Relaxed structures: In3Ga3As2Sb4

In In3Ga3As2Sb4, a fraction x of the In atoms was replaced by Al. Every composition used one cell of 12 atoms with 3 of these sites, and the atoms and the lattice relaxed.

In3Ga3As2Sb4 (C222), unstable to distortion according to a learned potential, relaxed in r2SCAN:
{"group": "C222", "cell": {"a": 3.146, "b": 23.258, "c": 7.851}, "sites": [["As", "4k", 0.25, 0.25, 0.7731], ["Ga", "2b", 0, 0.5, 0], ["Ga", "4g", 0, 0.1753, 0], ["In", "2d", 0, 0, 0.5], ["In", "4h", 0, 0.3259, 0.5], ["Sb", "8l", 0.2478, 0.0859, 0.2297]]}

In3Ga3As2Sb4 (C222), unstable to distortion according to a learned potential, relaxed in PBEsol:
{"group": "C222", "cell": {"a": 3.086, "b": 23.189, "c": 7.805}, "sites": [["As", "4k", 0.25, 0.25, 0.7289], ["Ga", "2d", 0, 0, 0.5], ["Ga", "4h", 0, 0.3245, 0.5], ["In", "2b", 0, 0.5, 0], ["In", "4g", 0, 0.174, 0], ["Sb", "8l", 0.2462, 0.4138, 0.2703]]}

In3Ga3As2Sb4 (C222), unstable to distortion according to a learned potential, relaxed in HSE06:
{"group": "C222", "cell": {"a": 3.132, "b": 23.199, "c": 7.839}, "sites": [["As", "4k", 0.25, 0.25, 0.7275], ["Ga", "2d", 0, 0, 0.5], ["Ga", "4h", 0, 0.3247, 0.5], ["In", "2b", 0, 0.5, 0], ["In", "4g", 0, 0.1738, 0], ["Sb", "8l", 0.247, 0.4141, 0.2709]]}

In3Ga3As2Sb4 (C222), unstable to distortion according to a learned potential, relaxed in HSE12s:
{"group": "C222", "cell": {"a": 3.134, "b": 23.175, "c": 7.828}, "sites": [["As", "4k", 0.25, 0.25, 0.7725], ["Ga", "2b", 0, 0.5, 0], ["Ga", "4g", 0, 0.1753, 0], ["In", "2d", 0, 0, 0.5], ["In", "4h", 0, 0.3261, 0.5], ["Sb", "8l", 0.2472, 0.0859, 0.2293]]}

AlIn2Ga3As2Sb4 (C222), unstable to distortion according to a learned potential, relaxed in PBEsol:
{"group": "C222", "cell": {"a": 3.08, "b": 22.998, "c": 7.671}, "sites": [["Al", "2d", 0, 0, 0.5], ["As", "4k", 0.25, 0.25, 0.7732], ["Ga", "2b", 0, 0.5, 0], ["Ga", "4g", 0, 0.1719, 0], ["In", "4h", 0, 0.325, 0.5], ["Sb", "8l", 0.2406, 0.0814, 0.2447]]}

AlIn2Ga3As2Sb4 (C222), unstable to distortion according to a learned potential, relaxed in HSE06:
{"group": "C222", "cell": {"a": 3.123, "b": 23.084, "c": 7.679}, "sites": [["Al", "2d", 0, 0, 0.5], ["As", "4k", 0.25, 0.25, 0.7716], ["Ga", "2b", 0, 0.5, 0], ["Ga", "4g", 0, 0.1723, 0], ["In", "4h", 0, 0.3255, 0.5], ["Sb", "8l", 0.2402, 0.0808, 0.2454]]}

AlIn2Ga3As2Sb4 (C222), unstable to distortion according to a learned potential, relaxed in HSE12s:
{"group": "C222", "cell": {"a": 3.127, "b": 23.047, "c": 7.667}, "sites": [["Al", "2b", 0, 0.5, 0], ["As", "4k", 0.25, 0.25, 0.7287], ["Ga", "2d", 0, 0, 0.5], ["Ga", "4h", 0, 0.3276, 0.5], ["In", "4g", 0, 0.1744, 0], ["Sb", "8l", 0.24, 0.4192, 0.2548]]}

Al2InGa3As2Sb4 (C2), unstable to distortion according to a learned potential, relaxed in r2SCAN:
{"group": "C2", "cell": {"a": 3.116, "b": 22.933, "c": 7.585, "beta": 90.13}, "sites": [["Al", "2a", 0, 0, 0], ["Al", "2a", 0, 0.3251, 0], ["As", "4c", 0.2362, 0.2566, 0.2536], ["Ga", "2b", 0, 0.1756, 0.5], ["Ga", "2b", 0, 0.4963, 0.5], ["Ga", "2b", 0, 0.8283, 0.5], ["In", "2a", 0, 0.6744, 0], ["Sb", "4c", 0.2458, 0.0798, 0.7443], ["Sb", "4c", 0.2482, 0.4138, 0.7587]]}

Al2InGa3As2Sb4 (C2), unstable to distortion according to a learned potential, relaxed in PBEsol:
{"group": "C2", "cell": {"a": 3.062, "b": 22.794, "c": 7.56, "beta": 90.01}, "sites": [["Al", "2b", 0, 0.5008, 0.5], ["Al", "2b", 0, 0.824, 0.5], ["As", "4c", 0.2409, 0.7562, 0.7562], ["Ga", "2a", 0, 0.3291, 0], ["Ga", "2a", 0, 0.6758, 0], ["Ga", "2a", 0, 0.9953, 0], ["In", "2b", 0, 0.1743, 0.5], ["Sb", "4c", 0.2465, 0.5806, 0.2418], ["Sb", "4c", 0.2487, 0.9135, 0.2599]]}

Al2InGa3As2Sb4 (C2), unstable to distortion according to a learned potential, relaxed in HSE06:
{"group": "C2", "cell": {"a": 3.099, "b": 22.896, "c": 7.571, "beta": 90.09}, "sites": [["Al", "2b", 0, 0.5002, 0.5], ["Al", "2b", 0, 0.8251, 0.5], ["As", "4c", 0.2385, 0.7569, 0.7528], ["Ga", "2a", 0, 0.3286, 0], ["Ga", "2a", 0, 0.6756, 0], ["Ga", "2a", 0, 0.9959, 0], ["In", "2b", 0, 0.1743, 0.5], ["Sb", "4c", 0.2468, 0.5795, 0.2447], ["Sb", "4c", 0.2496, 0.9138, 0.2598]]}

Al2InGa3As2Sb4 (C2), unstable to distortion according to a learned potential, relaxed in HSE12s:
{"group": "C2", "cell": {"a": 3.102, "b": 22.851, "c": 7.557, "beta": 90.13}, "sites": [["Al", "2a", 0, 0.0002, 0], ["Al", "2a", 0, 0.3252, 0], ["As", "4c", 0.2374, 0.2567, 0.2531], ["Ga", "2b", 0, 0.1755, 0.5], ["Ga", "2b", 0, 0.4961, 0.5], ["Ga", "2b", 0, 0.8285, 0.5], ["In", "2a", 0, 0.6743, 0], ["Sb", "4c", 0.2462, 0.0797, 0.7446], ["Sb", "4c", 0.2498, 0.4138, 0.7593]]}

Al3Ga3As2Sb4 (C222), unstable to distortion according to a learned potential, relaxed in r2SCAN:
{"group": "C222", "cell": {"a": 3.102, "b": 22.487, "c": 7.517}, "sites": [["Al", "2b", 0, 0.5, 0], ["Al", "4g", 0, 0.1758, 0], ["As", "4k", 0.25, 0.25, 0.7602], ["Ga", "2d", 0, 0, 0.5], ["Ga", "4h", 0, 0.3259, 0.5], ["Sb", "8l", 0.242, 0.086, 0.2422]]}

Al3Ga3As2Sb4 (C222), unstable to distortion according to a learned potential, relaxed in PBEsol:
{"group": "C222", "cell": {"a": 3.046, "b": 22.387, "c": 7.496}, "sites": [["Al", "2d", 0, 0, 0.5], ["Al", "4h", 0, 0.324, 0.5], ["As", "4k", 0.25, 0.25, 0.7424], ["Ga", "2b", 0, 0.5, 0], ["Ga", "4g", 0, 0.1745, 0], ["Sb", "8l", 0.2421, 0.4137, 0.2567]]}

Al3Ga3As2Sb4 (C222), unstable to distortion according to a learned potential, relaxed in HSE06:
{"group": "C222", "cell": {"a": 3.083, "b": 22.435, "c": 7.512}, "sites": [["Al", "2b", 0, 0.5, 0], ["Al", "4g", 0, 0.1757, 0], ["As", "4k", 0.25, 0.25, 0.7609], ["Ga", "2d", 0, 0, 0.5], ["Ga", "4h", 0, 0.3258, 0.5], ["Sb", "8l", 0.2424, 0.086, 0.2414]]}

Al3Ga3As2Sb4 (C222), unstable to distortion according to a learned potential, relaxed in HSE12s:
{"group": "C222", "cell": {"a": 3.087, "b": 22.403, "c": 7.493}, "sites": [["Al", "2b", 0, 0.5, 0], ["Al", "4g", 0, 0.1756, 0], ["As", "4k", 0.25, 0.25, 0.7606], ["Ga", "2d", 0, 0, 0.5], ["Ga", "4h", 0, 0.3258, 0.5], ["Sb", "8l", 0.243, 0.086, 0.2416]]}
